Computed properties of V5Si (R-3m)

V5Si was built from Ti5Si (R32) by replacing Ti by V.

We optimised the atoms and lattice with plane-wave PBEsol in our DFT code, keeping the symmetry. For comparison we relaxed it with the hybrid HSE06 (our DFT code), the machine-learned potential SevenNet-0 and TM (VASP).

Computing times, on virtual CPUs of a shared AMD EPYC server
Method | k-points | One run
PBEsol (our DFT code) | 9×9×9 | 36 s on 1 CPU
r2SCAN (our DFT code) | 9×9×9 | 25 s on 1 CPU
TM (VASP) | 9×9×9 | not given
HSE06 (our DFT code) | 7×7×7 | 52 s on 2 CPUs
HISS (our DFT code) | 7×7×7 | 63 s on 2 CPUs
RPA@PBEsol (VASP) | n/a | not given
SevenNet-0 | n/a | under 1 s on 1 CPU
One run is the wall time to compute the 6-atom cell from scratch, at fixed geometry with those k-points, plus any analysis of its bands, orbitals and charges, which differs between methods. The RPA's time for a cell covers about twenty starts of its program, on the primitive cell and several k-meshes, which count as one run.

HSE06 tends to make a metal's bands too wide and its moments too large, so a GGA is often nearer to measurement. TM is Tao and Mo's meta-GGA, which comes from an expansion of the density matrix. The density of states is a broadened average over interpolated bands, and can be 20% or more from the value at the Fermi level itself.

The crystal is trigonal (R-3m). Its primitive cell in extended XYZ format, in Å:
6
Lattice="2.3417 1.352 4.121 -2.3417 1.352 4.121 0 -2.7039 4.121" pbc="T T T"
Si 0 0 6.181
V 0 0 1.564
V 0 0 10.799
V 0 1.352 4.121
V -1.171 -0.676 4.121
V 1.171 -0.676 4.121

Property | PBEsol | HSE06 | SevenNet-0 | TM
Formation energy (eV/atom) | −0.177 | −0.216 | −0.142 | −0.199
Volume per atom (Å³) | 13.05 | 13.03 | 13.33 | 13.35
Bulk modulus (GPa) | 194 | 205 | 167 | n/a
Density of states at E_F (states/eV per atom) | 0.92 | 0.62 | n/a | 0.95
Shear modulus (GPa) | 82 | 71 | 44 | n/a
Debye temperature from elasticity (K) | 525 | 490 | 388 | n/a
Highest phonon at Γ (cm⁻¹) | 536 | 524 | 452 | n/a

It has no band gap in PBEsol, and the states at the Fermi level are mainly V d. It has none in HSE06 or HISS either.

At 0 K, PBEsol finds no imaginary vibration at the zone centre, though the hybrid HISS in our DFT code finds it unstable, with imaginary vibration at the zone centre (down to 42i cm⁻¹). The RPA's numerical error is about 5 meV per atom in a crystal with a clear gap and 15 in one without (40 in a magnetic metal), or at times three times that, so it doesn't resolve smaller differences. In RPA@PBEsol (VASP), at the PBEsol geometry and so with some strain energy, this crystal's formation energy from the elements is −0.113 eV/atom.